Relaxed structures from a DFT study of interstitial Co in ZnO (P63mc)

They can include metastable forms and reference structures, such as a clean host or a free molecule. Learned potentials proposed many of the starting structures, and made any amorphous part.

A periodic cell (CoO36Zn36, charge +2, atomic moments summing to 2.9 μB), relaxed in r2SCAN:
73
Lattice="9.7064 0 0 4.8532 8.406 0 0 0 10.4233" pbc="T T T"
Co 11.319 2.803 0.98
O 3.155 1.911 1.916
O 9.775 1.908 1.916
O 11.319 4.587 1.921
O 6.465 1.872 1.96
O 4.859 4.676 1.954
O 8.072 4.676 1.955
O 6.466 7.452 1.952
O 9.696 7.471 1.961
O 12.938 7.471 1.959
Zn 4.842 0.939 2.573
Zn 8.089 0.939 2.572
Zn 6.465 3.748 2.609
Zn 4.852 6.533 2.608
Zn 8.075 6.531 2.611
Zn 11.317 6.53 2.574
Zn 1.612 0.802 2.729
Zn 3.34 3.804 2.738
Zn 9.59 3.801 2.739
O 4.829 0.946 4.533
O 8.107 0.946 4.532
O 11.322 6.51 4.534
O 1.614 0.925 4.646
O 6.468 3.756 4.57
O 4.864 6.527 4.569
O 8.072 6.528 4.572
O 3.234 3.735 4.653
O 9.7 3.736 4.654
Zn 6.469 1.876 5.133
Zn 9.701 7.469 5.136
Zn 12.945 7.468 5.134
Zn 3.24 1.856 5.254
Zn 9.696 1.858 5.256
Zn 4.872 4.682 5.254
Zn 8.063 4.684 5.256
Zn 11.321 4.679 5.261
Zn 6.468 7.441 5.251
O 6.464 1.889 7.104
O 9.681 7.461 7.107
O 12.953 7.46 7.105
O 3.231 1.863 7.235
O 9.696 1.863 7.238
O 4.839 4.665 7.224
O 8.088 4.665 7.226
O 11.316 4.673 7.242
O 6.463 7.474 7.222
Zn 4.889 0.909 7.701
Zn 8.037 0.907 7.7
Zn 11.317 6.588 7.702
Zn 1.61 0.925 7.815
Zn 3.232 3.735 7.817
Zn 6.461 3.723 7.809
Zn 9.695 3.736 7.819
Zn 4.833 6.542 7.81
Zn 8.091 6.543 7.81
O 4.962 0.866 9.691
O 7.97 0.865 9.689
O 11.319 6.671 9.691
O 6.469 3.736 9.787
O 4.847 6.533 9.787
O 8.09 6.53 9.788
O 1.615 0.991 9.861
O 3.171 3.697 9.866
O 9.771 3.692 9.87
Zn 9.514 1.742 10.207
Zn 3.422 1.75 10.214
Zn 11.326 4.894 10.21
Zn 6.468 1.888 10.417
Zn 4.854 4.667 10.41
Zn 8.087 4.664 10.41
Zn 6.47 7.454 10.407
Zn 9.684 7.46 10.42
Zn 12.958 7.459 10.418

A periodic cell (CoO36Zn36, charge +3, net moment 4 μB), relaxed in HSE06:
73
Lattice="9.7064 0 0 4.8532 8.406 0 0 0 10.4233" pbc="T T T"
Zn 6.464 1.858 0.031
Zn 8.014 4.713 0.046
Zn 9.711 7.483 0.032
Zn 3.315 1.821 0.099
Zn 12.93 7.477 0.051
Zn 9.589 1.712 0.293
Zn 11.396 4.846 0.292
O 4.809 4.659 1.933
O 6.454 7.51 1.933
O 6.486 1.842 1.992
O 3.254 1.852 2.03
O 8.092 4.664 2.009
O 9.732 7.464 1.993
O 12.931 7.474 2.018
O 9.708 1.869 2.18
O 11.321 4.662 2.18
Zn 6.432 3.712 2.546
Zn 8.084 6.576 2.547
Zn 4.851 6.534 2.586
Zn 1.661 0.912 2.684
Zn 4.885 0.91 2.653
Zn 8.043 0.901 2.713
Zn 3.272 3.7 2.684
Zn 9.668 3.754 2.728
Zn 11.325 6.585 2.714
O 6.436 3.688 4.518
O 8.111 6.596 4.519
O 4.908 0.902 4.623
O 4.861 6.533 4.563
O 1.672 0.917 4.662
O 8.118 0.919 4.685
O 3.278 3.696 4.662
O 11.353 6.519 4.687
O 9.692 3.745 4.805
Zn 7.913 4.774 5.04
Zn 3.315 1.822 5.233
Zn 9.755 1.778 5.166
Zn 4.896 4.686 5.184
Zn 11.428 4.673 5.168
Zn 6.478 7.428 5.185
Zn 6.492 1.867 5.254
Zn 9.719 7.456 5.254
Zn 12.979 7.452 5.277
Zn 9.516 3.841 6.916
O 7.929 4.758 7.067
O 3.297 1.823 7.234
O 6.545 1.854 7.231
O 4.927 4.696 7.168
O 6.479 7.384 7.169
O 9.75 7.404 7.232
O 12.949 7.462 7.253
O 9.865 1.971 7.389
O 11.312 4.469 7.39
Zn 1.751 0.753 7.704
Zn 3.455 3.696 7.702
Zn 4.951 0.871 7.834
Zn 6.491 3.705 7.848
Zn 4.853 6.53 7.843
Zn 8.146 0.924 7.878
Zn 8.12 6.529 7.85
Zn 11.356 6.481 7.878
Co 10.943 3.019 8.852
O 1.571 1.16 9.72
O 3.02 3.661 9.718
O 4.861 0.928 9.803
O 8.092 0.932 9.842
O 6.447 3.737 9.817
O 4.838 6.545 9.812
O 11.325 6.532 9.842
O 8.075 6.558 9.818
O 9.771 3.697 9.965
Zn 4.827 4.679 10.407
Zn 6.449 7.488 10.406

A periodic cell (CoO36Zn36, charge +2, net moment 3 μB), relaxed in HSE06:
73
Lattice="9.7064 0 0 4.8532 8.406 0 0 0 10.4233" pbc="T T T"
Co 4.853 8.399 0.965
O 9.71 1.77 1.905
O 6.393 7.515 1.907
O 13.021 7.511 1.911
O 3.25 1.871 1.959
O 6.465 1.87 1.96
O 4.857 4.655 1.96
O 8.091 4.665 1.96
O 11.326 4.664 1.96
O 9.708 7.468 1.96
Zn 4.856 0.937 2.605
Zn 3.244 3.728 2.607
Zn 6.466 3.727 2.608
Zn 9.707 3.72 2.576
Zn 8.08 6.538 2.575
Zn 11.332 6.536 2.578
Zn 1.731 0.993 2.732
Zn 7.979 0.99 2.736
Zn 4.853 6.405 2.739
O 9.712 3.71 4.536
O 8.073 6.548 4.535
O 11.35 6.548 4.537
O 1.627 0.935 4.646
O 4.86 0.949 4.569
O 8.089 0.932 4.647
O 3.257 3.727 4.57
O 6.461 3.725 4.572
O 4.857 6.533 4.649
Zn 8.088 4.665 5.136
Zn 11.336 4.665 5.136
Zn 9.711 7.479 5.136
Zn 3.265 1.88 5.248
Zn 6.456 1.879 5.251
Zn 9.712 1.877 5.25
Zn 4.86 4.644 5.252
Zn 6.486 7.466 5.252
Zn 12.938 7.465 5.256
O 8.074 4.655 7.11
O 11.341 4.654 7.11
O 9.707 7.486 7.11
O 3.233 1.861 7.221
O 6.482 1.859 7.223
O 9.71 1.87 7.236
O 4.856 4.676 7.225
O 6.481 7.465 7.238
O 12.937 7.463 7.243
Zn 9.707 3.783 7.709
Zn 8.137 6.504 7.708
Zn 11.277 6.505 7.707
Zn 1.624 0.932 7.814
Zn 4.856 0.918 7.808
Zn 8.09 0.931 7.816
Zn 3.228 3.738 7.808
Zn 6.482 3.736 7.808
Zn 4.856 6.532 7.816
O 9.711 3.86 9.699
O 8.205 6.47 9.698
O 11.22 6.472 9.698
O 4.862 0.932 9.79
O 3.243 3.737 9.791
O 6.477 3.735 9.792
O 1.564 0.898 9.866
O 8.164 0.893 9.872
O 4.86 6.619 9.875
Zn 9.719 2.092 10.202
Zn 6.679 7.365 10.196
Zn 12.749 7.359 10.197
Zn 3.251 1.872 10.412
Zn 6.476 1.87 10.413
Zn 4.862 4.668 10.413
Zn 8.077 4.657 10.417
Zn 11.348 4.657 10.416
Zn 9.712 7.492 10.416

A periodic cell (CoO36Zn36, charge +1, net moment 2 μB), relaxed in HSE06:
73
Lattice="9.7064 0 0 4.8532 8.406 0 0 0 10.4233" pbc="T T T"
Zn 8.047 4.694 0.04
Zn 11.372 4.705 0.033
Zn 6.497 7.437 0.013
Zn 12.908 7.44 0.011
Zn 9.701 7.501 0.002
Co 9.729 2.766 0.841
O 3.209 1.897 1.973
O 6.479 1.896 1.973
O 4.844 4.692 1.965
O 8.086 4.733 2.037
O 11.304 4.729 2.031
O 6.457 7.526 1.981
O 9.698 7.51 1.971
O 12.939 7.524 1.978
O 9.697 1.958 2.433
Zn 4.844 0.971 2.563
Zn 3.225 3.769 2.595
Zn 6.462 3.769 2.596
Zn 4.845 6.555 2.575
Zn 8.079 6.609 2.612
Zn 11.316 6.607 2.61
Zn 1.655 0.943 2.686
Zn 8.034 0.943 2.68
Zn 9.692 4.002 2.931
O 4.848 0.934 4.536
O 4.849 6.535 4.544
O 3.234 3.768 4.569
O 6.465 3.768 4.571
O 8.106 6.545 4.582
O 11.3 6.546 4.58
O 1.634 0.932 4.681
O 8.062 0.932 4.676
O 9.703 3.775 4.83
Zn 3.279 1.909 5.165
Zn 6.42 1.909 5.164
Zn 9.701 1.851 5.218
Zn 4.85 4.685 5.213
Zn 6.466 7.432 5.17
Zn 12.94 7.433 5.169
Zn 9.703 7.499 5.222
Zn 8.022 4.717 5.279
Zn 11.384 4.718 5.277
O 3.294 1.915 7.134
O 6.392 1.915 7.133
O 6.477 7.378 7.14
O 12.923 7.38 7.138
O 4.848 4.672 7.188
O 8.067 4.66 7.24
O 11.334 4.661 7.238
O 9.699 7.484 7.203
O 9.698 1.782 7.327
Zn 1.793 0.832 7.574
Zn 7.893 0.833 7.576
Zn 9.701 3.747 7.71
Zn 4.843 0.939 7.847
Zn 3.251 3.743 7.839
Zn 6.443 3.741 7.841
Zn 4.846 6.525 7.82
Zn 8.102 6.526 7.842
Zn 11.296 6.529 7.839
Zn 9.698 1.395 9.404
O 1.773 0.798 9.594
O 7.918 0.801 9.595
O 9.711 3.729 9.74
O 4.844 0.959 9.811
O 3.235 3.743 9.812
O 6.47 3.742 9.813
O 8.111 6.515 9.812
O 11.293 6.522 9.809
O 4.848 6.561 9.799
Zn 3.205 1.872 10.421
Zn 6.485 1.872 10.421
Zn 4.853 4.68 10.42

A periodic cell (CoO36Zn36, charge +3, net moment 4 μB), relaxed in HSE06:
73
Lattice="9.7064 0 0 4.8532 8.406 0 0 0 10.4233" pbc="T T T"
Zn 6.46 1.859 0.04
Zn 4.888 4.727 0.016
Zn 8.081 4.677 0.004
Zn 9.709 7.483 0.036
Zn 3.313 1.809 0.109
Zn 12.917 7.483 0.073
Zn 9.57 1.854 0.257
Zn 11.252 4.798 0.255
O 4.803 4.662 1.942
O 6.447 7.515 1.937
O 6.476 1.845 2
O 3.249 1.852 2.035
O 8.085 4.665 1.994
O 9.726 7.466 1.997
O 12.923 7.476 2.035
O 9.698 1.878 2.176
O 11.306 4.665 2.171
Zn 6.438 3.716 2.549
Zn 8.079 6.567 2.538
Zn 4.841 6.543 2.594
Zn 1.642 0.922 2.675
Zn 4.882 0.907 2.659
Zn 8.045 0.908 2.706
Zn 3.249 3.709 2.669
Zn 9.657 3.761 2.726
Zn 11.319 6.575 2.711
O 6.444 3.689 4.521
O 8.114 6.587 4.514
O 4.913 0.897 4.63
O 4.855 6.537 4.565
O 1.665 0.92 4.668
O 8.124 0.922 4.691
O 3.278 3.699 4.657
O 11.354 6.512 4.693
O 9.69 3.749 4.83
Zn 9.752 1.805 5.138
Zn 7.931 4.765 5.058
Zn 3.318 1.823 5.214
Zn 4.902 4.687 5.167
Zn 11.417 4.662 5.164
Zn 6.481 7.42 5.164
Zn 6.496 1.867 5.255
Zn 9.719 7.447 5.254
Zn 12.971 7.456 5.281
Zn 9.513 3.858 7.03
O 7.925 4.762 7.076
O 3.304 1.817 7.225
O 6.556 1.852 7.237
O 4.948 4.707 7.156
O 6.481 7.358 7.151
O 9.758 7.393 7.236
O 12.946 7.471 7.261
O 11.332 4.435 7.421
O 9.902 1.994 7.471
Zn 1.771 0.716 7.663
Zn 3.501 3.691 7.676
Zn 4.962 0.861 7.837
Zn 4.847 6.535 7.84
Zn 8.15 0.927 7.917
Zn 6.495 3.701 7.856
Zn 8.122 6.529 7.863
Zn 11.362 6.476 7.903
Co 11.093 2.921 8.751
O 1.573 1.199 9.683
O 2.916 3.609 9.669
O 4.859 0.93 9.803
O 6.436 3.739 9.819
O 4.829 6.56 9.809
O 8.064 6.568 9.823
O 8.092 0.935 9.87
O 9.756 3.701 9.924
O 11.323 6.531 9.858
Zn 6.444 7.485 10.416

A periodic cell (CoO36Zn36, charge +3), relaxed in HSE06:
73
Lattice="9.7064 0 0 4.8532 8.406 0 0 0 10.4233" pbc="T T T"
Zn 4.905 4.691 0.019
Zn 8.09 4.67 0.003
Zn 6.479 7.429 0.017
Zn 6.474 1.841 0.064
Zn 9.732 7.48 0.065
Zn 12.927 7.479 0.064
Zn 3.321 1.818 0.152
Zn 9.624 1.818 0.155
Zn 11.328 4.76 0.154
O 4.823 4.646 1.948
O 8.126 4.643 1.941
O 6.472 7.504 1.948
O 6.471 1.836 2.022
O 9.729 7.478 2.024
O 12.922 7.477 2.023
O 3.237 1.862 2.07
O 9.706 1.863 2.073
O 11.325 4.663 2.072
Zn 6.476 3.715 2.56
Zn 4.841 6.54 2.568
Zn 8.102 6.536 2.56
Zn 1.619 0.928 2.695
Zn 4.865 0.92 2.706
Zn 8.076 0.92 2.704
Zn 3.237 3.729 2.696
Zn 9.707 3.73 2.701
Zn 11.324 6.545 2.704
O 6.477 3.707 4.526
O 4.838 6.548 4.533
O 8.116 6.548 4.526
O 1.623 0.927 4.687
O 4.832 0.945 4.695
O 8.117 0.944 4.692
O 3.246 3.733 4.689
O 9.708 3.734 4.697
O 11.33 6.506 4.693
Zn 4.913 4.696 5.11
Zn 8.038 4.701 5.108
Zn 6.479 7.41 5.111
Zn 6.476 1.876 5.239
Zn 9.703 7.463 5.241
Zn 12.956 7.464 5.241
Zn 3.224 1.873 5.269
Zn 9.727 1.869 5.266
Zn 11.334 4.649 5.264
O 5.005 4.749 7.1
O 7.94 4.753 7.1
O 6.476 7.295 7.101
O 6.472 1.852 7.234
O 9.718 7.469 7.236
O 12.935 7.47 7.235
O 3.056 1.966 7.407
O 9.884 1.961 7.406
O 11.33 4.456 7.404
Zn 9.438 3.885 7.642
Zn 1.619 0.606 7.686
Zn 3.519 3.884 7.679
Zn 6.475 3.7 7.839
Zn 4.83 6.546 7.834
Zn 8.118 6.546 7.842
Zn 4.855 0.926 7.876
Zn 8.087 0.926 7.878
Zn 11.326 6.529 7.878
Co 1.616 2.801 8.616
O 1.615 1.175 9.664
O 3.025 3.61 9.66
O 9.908 3.614 9.661
O 4.857 0.929 9.831
O 8.09 0.928 9.832
O 6.481 3.721 9.807
O 4.85 6.541 9.805
O 8.104 6.537 9.809
O 11.329 6.535 9.833

A periodic cell (CoO36Zn36, charge +3, net moment 4 μB), relaxed in DD-RSH-CAM:
73
Lattice="9.7064 0 0 4.8532 8.406 0 0 0 10.4233" pbc="T T T"
Zn 6.464 1.857 0.03
Zn 8.033 4.701 0.04
Zn 9.712 7.484 0.031
Zn 3.31 1.824 0.096
Zn 12.931 7.476 0.051
Zn 9.586 1.732 0.294
Zn 11.376 4.839 0.295
O 4.807 4.657 1.934
O 6.455 7.511 1.933
O 6.484 1.842 1.994
O 3.25 1.854 2.029
O 8.097 4.661 2.01
O 9.732 7.466 1.995
O 12.93 7.474 2.02
O 9.705 1.865 2.188
O 11.322 4.666 2.188
Zn 6.435 3.713 2.543
Zn 8.086 6.573 2.544
Zn 4.85 6.535 2.584
Zn 1.659 0.912 2.685
Zn 4.882 0.912 2.652
Zn 8.043 0.901 2.715
Zn 3.271 3.703 2.685
Zn 9.674 3.75 2.727
Zn 11.326 6.586 2.716
O 6.437 3.69 4.515
O 8.11 6.592 4.516
O 4.903 0.904 4.626
O 4.86 6.534 4.564
O 1.672 0.914 4.665
O 8.116 0.919 4.689
O 3.281 3.699 4.665
O 11.351 6.52 4.691
O 9.692 3.744 4.818
Zn 7.914 4.771 5.038
Zn 3.31 1.825 5.233
Zn 9.755 1.776 5.159
Zn 4.901 4.686 5.181
Zn 11.429 4.673 5.161
Zn 6.48 7.424 5.181
Zn 6.489 1.867 5.253
Zn 9.717 7.456 5.253
Zn 12.976 7.453 5.281
Zn 9.52 3.839 6.894
O 7.936 4.754 7.059
O 3.28 1.834 7.241
O 6.541 1.857 7.235
O 4.935 4.699 7.165
O 6.482 7.377 7.166
O 9.746 7.408 7.236
O 12.949 7.462 7.261
O 9.878 1.986 7.4
O 11.306 4.452 7.4
Zn 1.745 0.742 7.688
Zn 3.463 3.708 7.687
Zn 4.941 0.877 7.838
Zn 6.498 3.711 7.847
Zn 4.855 6.53 7.843
Zn 8.118 6.519 7.848
Zn 8.141 0.928 7.889
Zn 11.35 6.485 7.889
Co 10.959 3.009 8.837
O 1.568 1.179 9.7
O 3 3.654 9.699
O 4.857 0.931 9.807
O 6.45 3.736 9.818
O 4.839 6.544 9.813
O 8.078 6.555 9.818
O 8.093 0.931 9.854
O 11.327 6.532 9.854
O 9.792 3.684 9.971
Zn 4.833 4.678 10.407
Zn 6.452 7.481 10.406

A periodic cell (CoO36Zn36, charge +2, net moment 3 μB), relaxed in DD-RSH-CAM:
73
Lattice="9.7064 0 0 4.8532 8.406 0 0 0 10.4233" pbc="T T T"
Co 4.855 8.399 0.944
O 9.71 1.77 1.9
O 6.394 7.515 1.902
O 13.024 7.513 1.901
O 3.249 1.87 1.967
O 6.464 1.87 1.967
O 4.857 4.654 1.967
O 8.089 4.664 1.962
O 11.329 4.664 1.962
O 9.709 7.47 1.961
Zn 4.856 0.937 2.605
Zn 3.244 3.728 2.605
Zn 6.467 3.727 2.606
Zn 9.709 3.723 2.575
Zn 8.084 6.537 2.575
Zn 11.333 6.537 2.576
Zn 1.724 0.989 2.725
Zn 7.986 0.987 2.726
Zn 4.854 6.413 2.727
O 9.712 3.707 4.537
O 8.07 6.549 4.537
O 11.353 6.549 4.537
O 1.626 0.934 4.643
O 4.86 0.948 4.572
O 8.091 0.933 4.643
O 3.256 3.727 4.572
O 6.464 3.727 4.573
O 4.859 6.534 4.644
Zn 8.089 4.665 5.14
Zn 11.336 4.664 5.139
Zn 9.712 7.478 5.139
Zn 3.263 1.879 5.247
Zn 6.456 1.879 5.248
Zn 4.86 4.645 5.249
Zn 9.712 1.876 5.254
Zn 6.485 7.466 5.255
Zn 12.938 7.465 5.256
O 8.075 4.655 7.115
O 11.343 4.655 7.114
O 9.708 7.487 7.113
O 3.234 1.862 7.223
O 6.481 1.86 7.225
O 9.709 1.871 7.245
O 4.856 4.674 7.226
O 6.481 7.465 7.247
O 12.938 7.464 7.247
Zn 9.708 3.786 7.707
Zn 8.139 6.505 7.707
Zn 11.277 6.505 7.706
Zn 1.625 0.933 7.81
Zn 4.856 0.919 7.808
Zn 8.089 0.932 7.812
Zn 3.23 3.737 7.809
Zn 6.481 3.736 7.809
Zn 4.856 6.531 7.811
O 9.711 3.864 9.697
O 8.207 6.47 9.697
O 11.215 6.47 9.695
O 4.86 0.931 9.795
O 3.241 3.736 9.796
O 6.478 3.735 9.796
O 1.55 0.89 9.87
O 8.174 0.886 9.875
O 4.859 6.63 9.876
Zn 9.717 2.097 10.199
Zn 6.679 7.36 10.194
Zn 12.744 7.354 10.19
Zn 3.245 1.869 10.419
Zn 6.477 1.867 10.419
Zn 4.86 4.67 10.419
Zn 8.081 4.66 10.417
Zn 11.343 4.66 10.416
Zn 9.712 7.486 10.416

A periodic cell (CoO36Zn36, charge +1, net moment 2 μB), relaxed in DD-RSH-CAM:
73
Lattice="9.7064 0 0 4.8532 8.406 0 0 0 10.4233" pbc="T T T"
Zn 4.854 4.685 0.001
Zn 6.477 7.476 0.002
Zn 9.699 7.504 0.002
Zn 12.927 7.479 0
Co 9.756 2.767 0.926
O 3.203 1.878 1.971
O 6.485 1.878 1.971
O 4.843 4.679 1.971
O 8.117 4.686 2.013
O 11.265 4.674 1.997
O 6.457 7.516 1.98
O 9.697 7.489 1.969
O 12.938 7.512 1.977
Zn 4.845 0.953 2.557
O 9.7 1.982 2.558
Zn 3.217 3.753 2.583
Zn 6.468 3.752 2.586
Zn 4.845 6.546 2.572
Zn 8.075 6.578 2.586
Zn 11.317 6.571 2.581
Zn 1.655 0.925 2.708
Zn 8.036 0.928 2.697
Zn 9.685 4.015 3.017
O 4.847 0.925 4.531
O 4.848 6.527 4.542
O 3.227 3.759 4.561
O 6.468 3.758 4.565
O 8.102 6.524 4.565
O 11.299 6.524 4.559
O 1.64 0.917 4.704
O 8.054 0.917 4.695
O 9.701 3.788 4.903
Zn 9.699 1.845 5.188
Zn 3.281 1.901 5.165
Zn 6.415 1.9 5.164
Zn 4.848 4.675 5.198
Zn 6.468 7.416 5.17
Zn 12.934 7.417 5.165
Zn 9.702 7.482 5.2
Zn 8.002 4.716 5.305
Zn 11.401 4.716 5.301
O 3.297 1.917 7.132
O 6.392 1.917 7.131
O 6.475 7.384 7.138
O 12.927 7.387 7.133
O 4.85 4.676 7.177
O 9.699 7.487 7.189
O 9.698 1.802 7.322
O 8.055 4.679 7.262
O 11.349 4.681 7.258
Zn 1.791 0.837 7.571
Zn 7.897 0.838 7.571
Zn 9.703 3.78 7.682
Zn 4.844 0.943 7.839
Zn 3.264 3.741 7.84
Zn 6.434 3.74 7.843
Zn 4.845 6.526 7.82
Zn 8.097 6.548 7.848
Zn 11.303 6.552 7.841
Zn 9.695 1.544 9.348
O 1.746 0.833 9.588
O 7.942 0.835 9.588
O 9.716 3.696 9.747
O 4.844 0.957 9.806
O 3.241 3.744 9.812
O 6.468 3.743 9.815
O 8.099 6.534 9.817
O 11.303 6.547 9.81
O 4.847 6.558 9.801
Zn 3.206 1.868 10.411
Zn 6.484 1.868 10.412
Zn 8.051 4.702 10.421
Zn 11.375 4.72 10.403

A periodic cell (CoO36Zn36, charge +3, net moment 4 μB), relaxed in DD-RSH-CAM:
73
Lattice="9.7064 0 0 4.8532 8.406 0 0 0 10.4233" pbc="T T T"
Zn 6.46 1.857 0.038
Zn 4.933 4.74 0.034
Zn 8.105 4.666 0.009
Zn 6.455 7.473 -0.001
Zn 9.71 7.486 0.036
Zn 3.304 1.814 0.104
Zn 12.924 7.479 0.069
Zn 11.25 4.795 0.247
Zn 9.567 1.852 0.262
O 6.452 7.508 1.942
O 6.473 1.844 2.001
O 3.248 1.857 2.034
O 4.814 4.663 1.953
O 8.089 4.665 2.003
O 9.725 7.473 1.998
O 12.931 7.473 2.032
O 9.7 1.871 2.188
O 11.316 4.668 2.175
Zn 8.088 6.566 2.546
Zn 6.449 3.71 2.558
Zn 4.843 6.546 2.603
Zn 1.648 0.918 2.672
Zn 4.878 0.913 2.661
Zn 8.041 0.904 2.7
Zn 3.256 3.711 2.671
Zn 9.668 3.758 2.71
Zn 11.321 6.581 2.698
O 6.443 3.69 4.527
O 8.113 6.585 4.52
O 4.901 0.905 4.636
O 4.851 6.537 4.574
O 1.665 0.911 4.665
O 8.112 0.921 4.686
O 3.276 3.702 4.665
O 11.349 6.522 4.683
O 9.693 3.747 4.834
Zn 9.748 1.794 5.112
Zn 11.415 4.674 5.14
Zn 7.928 4.764 5.058
Zn 3.304 1.824 5.222
Zn 4.904 4.687 5.172
Zn 6.481 7.416 5.169
Zn 6.488 1.866 5.261
Zn 9.717 7.454 5.255
Zn 12.966 7.458 5.285
Zn 9.53 3.844 6.971
O 7.939 4.753 7.069
O 3.275 1.832 7.236
O 6.543 1.856 7.243
O 4.951 4.705 7.161
O 6.485 7.349 7.154
O 9.749 7.408 7.239
O 12.949 7.47 7.266
O 11.323 4.452 7.421
O 9.903 1.99 7.452
Zn 1.752 0.708 7.662
Zn 3.477 3.718 7.653
Zn 4.941 0.877 7.841
Zn 4.85 6.531 7.838
Zn 8.134 0.929 7.919
Zn 6.503 3.71 7.853
Zn 8.124 6.515 7.857
Zn 11.351 6.495 7.909
Co 11.086 2.903 8.741
O 1.573 1.193 9.688
O 2.9 3.599 9.651
O 4.855 0.933 9.809
O 6.454 3.739 9.822
O 4.839 6.558 9.811
O 8.071 6.557 9.824
O 8.09 0.931 9.871
O 11.325 6.535 9.865
O 9.768 3.689 9.956

A periodic cell (CoO36Zn36, charge +3, net moment 4 μB), relaxed in DD-RSH-CAM:
73
Lattice="9.7064 0 0 4.8532 8.406 0 0 0 10.4233" pbc="T T T"
Zn 4.905 4.691 0.023
Zn 8.089 4.67 0.008
Zn 6.479 7.427 0.021
Zn 3.317 1.82 0.143
Zn 6.474 1.842 0.062
Zn 9.627 1.819 0.149
Zn 11.327 4.755 0.145
Zn 9.731 7.48 0.063
Zn 12.929 7.478 0.063
O 8.127 4.643 1.948
O 6.472 1.839 2.023
O 4.824 4.646 1.952
O 6.472 7.503 1.952
O 9.727 7.477 2.023
O 12.925 7.476 2.024
O 3.237 1.863 2.064
O 9.709 1.863 2.07
O 11.326 4.662 2.067
Zn 6.476 3.715 2.564
Zn 4.842 6.539 2.571
Zn 8.103 6.536 2.564
Zn 1.62 0.928 2.693
Zn 4.865 0.92 2.699
Zn 8.077 0.92 2.698
Zn 3.238 3.729 2.693
Zn 9.709 3.73 2.699
Zn 11.325 6.545 2.698
O 6.477 3.708 4.53
O 4.839 6.547 4.536
O 8.114 6.547 4.531
O 1.622 0.925 4.689
O 4.833 0.945 4.692
O 8.117 0.944 4.69
O 3.246 3.733 4.69
O 9.706 3.734 4.699
O 11.33 6.507 4.691
Zn 4.912 4.696 5.116
Zn 8.037 4.7 5.114
Zn 6.478 7.408 5.117
Zn 6.475 1.875 5.242
Zn 9.703 7.463 5.243
Zn 12.955 7.464 5.244
Zn 3.223 1.873 5.264
Zn 9.728 1.869 5.263
Zn 11.333 4.649 5.259
O 5.002 4.747 7.106
O 7.944 4.75 7.106
O 6.476 7.299 7.107
O 6.473 1.856 7.24
O 9.714 7.467 7.241
O 12.939 7.468 7.242
O 3.044 1.975 7.414
O 9.896 1.97 7.416
O 11.33 4.443 7.411
Zn 9.446 3.883 7.632
Zn 1.62 0.616 7.674
Zn 3.512 3.882 7.667
Zn 6.475 3.708 7.838
Zn 4.837 6.542 7.834
Zn 8.111 6.543 7.841
Zn 4.856 0.925 7.879
Zn 8.086 0.925 7.882
Zn 11.326 6.531 7.882
Co 11.322 2.801 8.612
O 1.614 1.187 9.65
O 3.014 3.604 9.645
O 9.916 3.607 9.648
O 4.856 0.93 9.834
O 8.09 0.928 9.837
O 6.481 3.722 9.809
O 4.851 6.54 9.807
O 8.104 6.536 9.811
O 11.329 6.534 9.837

A periodic cell (CoO36Zn36, charge +2, net moment 3 μB), relaxed in HSE06:
73
Lattice="9.7064 0 0 4.8532 8.406 0 0 0 10.4233" pbc="T T T"
Co 11.315 2.802 0.963
O 3.15 1.91 1.912
O 9.778 1.908 1.914
O 11.318 4.583 1.91
O 6.465 1.87 1.96
O 4.859 4.674 1.962
O 8.072 4.674 1.963
O 6.465 7.452 1.962
O 9.695 7.468 1.961
O 12.941 7.468 1.96
Zn 4.842 0.936 2.571
Zn 8.086 0.935 2.572
Zn 6.464 3.742 2.607
Zn 4.852 6.532 2.607
Zn 8.077 6.531 2.608
Zn 11.318 6.533 2.572
Zn 1.611 0.805 2.728
Zn 3.334 3.799 2.728
Zn 9.595 3.799 2.729
O 4.826 0.947 4.531
O 8.109 0.947 4.532
O 11.32 6.511 4.533
O 1.614 0.927 4.645
O 3.234 3.735 4.644
O 9.701 3.735 4.646
O 6.467 3.752 4.572
O 4.864 6.527 4.572
O 8.072 6.527 4.573
Zn 6.468 1.872 5.136
Zn 9.698 7.469 5.138
Zn 12.944 7.468 5.137
Zn 3.241 1.86 5.257
Zn 9.694 1.86 5.258
Zn 4.871 4.68 5.253
Zn 8.063 4.68 5.254
Zn 11.321 4.681 5.257
Zn 6.468 7.443 5.253
O 6.464 1.887 7.109
O 9.682 7.46 7.111
O 12.954 7.459 7.11
O 3.233 1.862 7.243
O 9.696 1.862 7.245
O 4.84 4.663 7.226
O 8.089 4.663 7.228
O 11.318 4.673 7.245
O 6.465 7.471 7.226
Zn 4.894 0.905 7.702
Zn 8.034 0.905 7.7
Zn 11.318 6.592 7.701
Zn 1.612 0.923 7.81
Zn 3.232 3.734 7.814
Zn 6.464 3.723 7.808
Zn 9.697 3.735 7.814
Zn 4.837 6.54 7.807
Zn 8.093 6.54 7.808
O 4.965 0.865 9.693
O 7.972 0.868 9.693
O 11.32 6.679 9.692
O 6.468 3.737 9.791
O 4.849 6.534 9.791
O 8.086 6.533 9.792
O 1.615 1.005 9.865
O 3.159 3.693 9.872
O 9.777 3.692 9.872
Zn 3.429 1.746 10.205
Zn 9.51 1.746 10.2
Zn 11.321 4.909 10.197
Zn 6.468 1.888 10.419
Zn 4.851 4.667 10.416
Zn 8.086 4.666 10.417
Zn 6.468 7.462 10.416
Zn 9.683 7.461 10.42
Zn 12.958 7.462 10.419
